Relaxed structures: ScInAl2N4

In ScInAl2N4, one Al atom in 8 was replaced by Cd, Hg or Pb. All runs used one cell of 32 atoms, in which the atoms and the lattice relaxed.

Cd substituting for Al in ScInAl2N4 (C2/m), 1 in 8, spin-polarized, relaxed in r2SCAN:
32
Lattice="4.2095 -1.549 5.2465 5.1365 4.6473 0.0068 -6.0648 1.5506 5.2346" pbc="T T T"
Al 2.323 3.116 1.353
N 1.048 1.548 2.021
Sc 4.708 4.627 2.616
Sc 4.681 1.555 2.674
N -1.89 1.426 3.148
N 3.142 3.096 3.244
N 3.176 0.009 3.253
Al 1.878 1.549 3.93
Al 7.034 3.13 3.94
Al 1.872 4.615 3.917
N 0.649 0.003 4.589
N 0.614 3.089 4.585
N -4.585 1.428 4.67
N 5.684 1.676 4.698
In -0.952 1.543 5.188
In 4.212 -0.003 5.267
In 4.174 3.136 5.265
In -0.96 4.615 5.257
N 2.645 1.548 5.888
N 7.795 3.086 5.874
N 2.64 4.657 5.858
N -2.462 3.105 6.043
Al 1.419 -0.018 6.512
Al 1.4 3.112 6.531
Al -3.727 1.535 6.573
N 0.076 1.561 7.098
N 5.261 3.112 7.276
N 0.136 4.632 7.278
Sc -1.358 0.017 7.868
Sc 3.734 1.554 7.852
N 2.32 3.218 8.393
Cd 0.95 1.556 9.153

Cd substituting for Al in ScInAl2N4 (C2/m), 1 in 8, spin-polarized, relaxed in PBEsol (doubtful):
32
Lattice="4.2059 -1.548 5.2335 5.1222 4.6358 0.0122 -6.0523 1.5578 5.2183" pbc="T T T"
Al 2.311 3.108 1.35
N 1.04 1.549 2.022
Sc 4.7 4.618 2.616
Sc 4.68 1.552 2.677
N -1.881 1.42 3.134
N 3.177 0.005 3.24
N 3.138 3.088 3.234
Al 1.88 1.548 3.921
Al 7.024 3.114 3.934
Al 1.873 4.615 3.905
N 0.652 0.009 4.577
N 0.611 3.089 4.574
N -4.573 1.436 4.652
N 5.672 1.674 4.686
In -0.953 1.546 5.175
In -0.961 4.611 5.247
In 4.209 -0.002 5.254
In 4.166 3.132 5.256
N 2.628 4.651 5.846
N 2.639 1.546 5.877
N 7.781 3.075 5.865
N -2.467 3.106 6.031
Al 1.416 -0.015 6.497
Al 1.394 3.11 6.517
Al -3.72 1.543 6.553
N 0.071 1.563 7.085
N 5.247 3.11 7.264
N 0.129 4.63 7.265
Sc 3.726 1.551 7.835
Sc -1.343 0.025 7.851
N 2.319 3.213 8.367
Cd 0.957 1.557 9.127

Hg substituting for Al in ScInAl2N4 (C2/m), 1 in 8, relaxed in r2SCAN:
32
Lattice="4.2149 -1.5663 5.2155 5.1119 4.6341 0.0125 -6.1097 1.6342 5.253" pbc="T T T"
Al 2.281 3.129 1.36
N 1.028 1.576 2.024
Sc 4.69 4.629 2.617
Sc 4.671 1.552 2.694
N -1.877 1.402 3.13
N 3.18 -0.015 3.229
N 3.104 3.086 3.233
Al 1.854 1.567 3.927
Al 6.997 3.13 3.94
Al 1.844 4.63 3.904
N 0.648 0.031 4.58
N 0.562 3.137 4.6
N -4.619 1.506 4.695
N 5.617 1.71 4.699
In 4.201 0.001 5.248
In -0.98 1.576 5.173
In 4.13 3.159 5.267
In -1.017 4.674 5.285
N 7.773 3.055 5.837
N 2.612 1.559 5.882
N 2.593 4.69 5.852
N -2.523 3.159 6.044
Al 1.422 -0.022 6.489
Al 1.351 3.16 6.518
Al -3.757 1.593 6.589
N 0.038 1.626 7.092
N 5.223 3.145 7.277
N 0.081 4.695 7.285
Sc 3.695 1.56 7.83
Sc -1.366 0.071 7.868
N 2.274 3.258 8.38
Hg 0.906 1.604 9.129

Hg substituting for Al in ScInAl2N4 (C2/m), 1 in 8, relaxed in PBEsol:
32
Lattice="4.2075 -1.5609 5.2162 5.1083 4.6339 0.0128 -6.0837 1.6105 5.2361" pbc="T T T"
Al 2.283 3.125 1.358
N 1.028 1.567 2.024
Sc 4.695 4.622 2.616
Sc 4.671 1.552 2.697
N -1.868 1.396 3.119
N 3.182 -0.006 3.227
N 3.114 3.084 3.226
Al 1.863 1.561 3.92
Al 7.002 3.123 3.933
Al 1.852 4.624 3.899
N 0.651 0.023 4.571
N 0.574 3.121 4.585
N -4.598 1.481 4.678
N 5.619 1.704 4.695
In 4.196 0 5.248
In -0.97 1.564 5.163
In 4.131 3.154 5.261
In -1 4.652 5.271
N 7.766 3.058 5.84
N 2.599 4.681 5.845
N 2.615 1.557 5.879
N -2.506 3.142 6.032
Al 1.417 -0.023 6.482
Al 1.361 3.146 6.508
Al -3.741 1.576 6.572
N 0.049 1.606 7.081
N 5.22 3.134 7.27
N 0.095 4.67 7.273
Sc 3.695 1.556 7.824
Sc -1.347 0.059 7.859
N 2.288 3.254 8.363
Hg 0.925 1.589 9.113

Hg substituting for Al in ScInAl2N4 (C2/m), 1 in 8, relaxed in HSE06:
32
Lattice="4.2036 -1.565 5.2005 5.0851 4.612 0.0175 -6.0952 1.6514 5.2452" pbc="T T T"
Al 2.265 3.117 1.354
N 1.017 1.576 2.019
Sc 4.665 4.611 2.616
Sc 4.644 1.545 2.687
N -1.867 1.401 3.128
N 3.176 -0.025 3.22
N 3.09 3.073 3.228
Al 1.842 1.566 3.924
Al 6.959 3.111 3.941
Al 1.835 4.622 3.896
N 0.644 0.038 4.568
N 0.548 3.139 4.593
N -4.602 1.533 4.678
N 5.586 1.704 4.685
In 4.182 0.004 5.235
In -0.979 1.58 5.164
In 4.108 3.148 5.258
In -1.022 4.676 5.28
N 7.746 3.037 5.828
N 2.599 1.558 5.876
N 2.578 4.679 5.85
N -2.523 3.169 6.029
Al 1.417 -0.021 6.475
Al 1.335 3.156 6.505
Al -3.75 1.607 6.579
N 0.027 1.637 7.086
N 5.192 3.141 7.264
N 0.065 4.698 7.271
Sc -1.367 0.089 7.845
Sc 3.683 1.556 7.815
N 2.255 3.238 8.379
Hg 0.898 1.606 9.112

Pb substituting for Al in ScInAl2N4 (C2/m), 1 in 8, spin-polarized, relaxed in r2SCAN:
32
Lattice="4.2414 -1.5575 5.2851 5.1745 4.6727 0.0075 -6.1121 1.5625 5.2752" pbc="T T T"
Al 2.342 3.159 1.378
N 1.055 1.551 2.038
Sc 4.759 4.652 2.642
Sc 4.682 1.579 2.69
N -1.867 1.414 3.159
N 3.193 0.004 3.278
N 3.156 3.119 3.275
Al 1.889 1.558 3.969
Al 7.072 3.189 3.971
Al 1.878 4.603 3.952
N 0.664 0.002 4.612
N 0.623 3.108 4.606
N -4.646 1.427 4.726
N 5.692 1.698 4.756
In -0.934 1.537 5.219
In 4.22 -0.004 5.313
In 4.194 3.159 5.306
In -0.953 4.645 5.317
N 2.66 1.552 5.933
N 7.845 3.101 5.91
N 2.651 4.688 5.896
N -2.476 3.152 6.144
Al 1.436 -0.034 6.536
Al 1.408 3.135 6.558
Al -3.765 1.534 6.655
N 0.059 1.572 7.122
N 5.307 3.14 7.339
N 0.142 4.654 7.347
Sc -1.394 0.013 7.905
Sc 3.821 1.563 7.889
N 2.365 3.245 8.42
Pb 0.961 1.568 9.23

Pb substituting for Al in ScInAl2N4 (C2/m), 1 in 8, spin-polarized, relaxed in PBEsol (doubtful):
32
Lattice="4.236 -1.554 5.2837 5.1633 4.6621 0.0112 -6.0941 1.5579 5.2654" pbc="T T T"
Al 2.336 3.153 1.377
N 1.053 1.548 2.04
Sc 4.757 4.639 2.645
Sc 4.674 1.576 2.692
N -1.862 1.418 3.153
N 3.197 0.002 3.273
N 3.162 3.113 3.269
Al 1.881 4.6 3.95
Al 1.893 1.554 3.966
Al 7.065 3.173 3.973
N 0.669 0.002 4.601
N 0.632 3.099 4.595
N -4.631 1.42 4.719
N 5.685 1.696 4.756
In -0.927 1.534 5.208
In 4.213 -0.005 5.314
In 4.186 3.154 5.306
In -0.948 4.629 5.315
N 2.658 1.547 5.933
N 7.831 3.094 5.915
N 2.646 4.676 5.9
N -2.473 3.143 6.135
Al 1.432 -0.031 6.533
Al -3.752 1.531 6.644
Al 1.407 3.123 6.551
N 0.059 1.566 7.115
N 5.297 3.135 7.339
N 0.141 4.64 7.344
Sc -1.386 0.015 7.895
Sc 3.825 1.56 7.885
N 2.366 3.23 8.413
Pb 0.963 1.564 9.221

Pb substituting for Al in ScInAl2N4 (C2/m), 1 in 8, spin-polarized, relaxed in HISS:
32
Lattice="4.2026 -1.5464 5.2451 5.1307 4.6395 0.0046 -6.0626 1.5506 5.2403" pbc="T T T"
Al 2.321 3.132 1.363
N 1.039 1.541 2.015
Sc 4.711 4.617 2.618
Sc 4.642 1.568 2.665
N -1.849 1.409 3.151
N 3.171 0.006 3.258
N 3.134 3.097 3.253
Al 1.87 1.547 3.941
Al 7.012 3.164 3.939
Al 1.862 4.571 3.924
N 0.647 0 4.581
N 0.606 3.086 4.574
N -4.615 1.424 4.689
N 5.634 1.677 4.711
In -0.926 1.526 5.187
In 4.179 -0.004 5.272
In 4.159 3.133 5.262
In -0.943 4.615 5.276
N 2.644 1.541 5.892
N 7.786 3.08 5.868
N 2.638 4.651 5.854
N -2.444 3.128 6.088
Al 1.421 -0.037 6.489
Al 1.395 3.115 6.51
Al -3.738 1.526 6.605
N 0.047 1.56 7.079
N 5.251 3.116 7.277
N 0.13 4.624 7.288
Sc -1.389 0.012 7.844
Sc 3.781 1.55 7.834
N 2.339 3.22 8.374
Pb 0.949 1.556 9.164
